Relaxed structures: TiOs

Films of TiOs with (110) faces were cut to different thicknesses. Each has the bulk's composition, and bare surfaces. The in-plane lattice was held at the bulk's, and all atoms relaxed.

The (110) surface of TiOs (Pm-3m), 6.5 Å film, relaxed in PBEsol (Quantum ESPRESSO):
6
Lattice="3.0612 0 0 0 4.3292 0 0 0 17.3281" pbc="T T F"
Ti 0 2.165 6.49
Os 1.531 0 6.611
Ti 0 0 8.664
Os 1.531 2.165 8.664
Os 1.531 0 10.717
Ti 0 2.165 10.838

The (110) surface of TiOs (Pm-3m), 8.7 Å film, relaxed in PBEsol (Quantum ESPRESSO):
8
Lattice="3.0612 0 0 0 4.3292 0 0 0 19.4922" pbc="T T F"
Ti 0 2.165 6.49
Os 1.531 0 6.628
Ti 0 0 8.635
Os 1.531 2.165 8.673
Os 1.531 0 10.819
Ti 0 2.165 10.857
Os 1.531 2.165 12.864
Ti 0 0 13.002

The (110) surface of TiOs (Pm-3m), 10.8 Å film, relaxed in PBEsol (Quantum ESPRESSO):
10
Lattice="3.0612 0 0 0 4.3292 0 0 0 21.6562" pbc="T T F"
Ti 0 2.165 6.476
Os 1.531 0 6.634
Ti 0 0 8.643
Os 1.531 2.165 8.677
Os 1.531 0 10.828
Ti 0 2.165 10.828
Ti 0 0 13.014
Os 1.531 2.165 12.979
Os 1.531 0 15.022
Ti 0 2.165 15.181

The (110) surface of TiOs (Pm-3m), 13.0 Å film, relaxed in PBEsol (Quantum ESPRESSO):
12
Lattice="3.0612 0 0 0 4.3292 0 0 0 23.8203" pbc="T T F"
Ti 0 2.165 6.474
Os 1.531 0 6.635
Ti 0 0 8.639
Os 1.531 2.165 8.679
Os 1.531 0 10.836
Ti 0 2.165 10.829
Ti 0 0 12.991
Os 1.531 2.165 12.984
Os 1.531 0 15.141
Ti 0 2.165 15.181
Os 1.531 2.165 17.185
Ti 0 0 17.346

The (110) surface of TiOs (Pm-3m), 13.0 Å film, relaxed in PBE (VASP):
12
Lattice="3.0931 0 0 0 4.3742 0 0 0 23.8203" pbc="T T F"
Ti 0 2.187 6.42
Os 1.547 0 6.576
Ti 0 0 8.6
Os 1.547 2.187 8.646
Os 1.547 0 10.826
Ti 0 2.187 10.818
Ti 0 0 13.002
Os 1.547 2.187 12.995
Os 1.547 0 15.174
Ti 0 2.187 15.22
Os 1.547 2.187 17.244
Ti 0 0 17.4
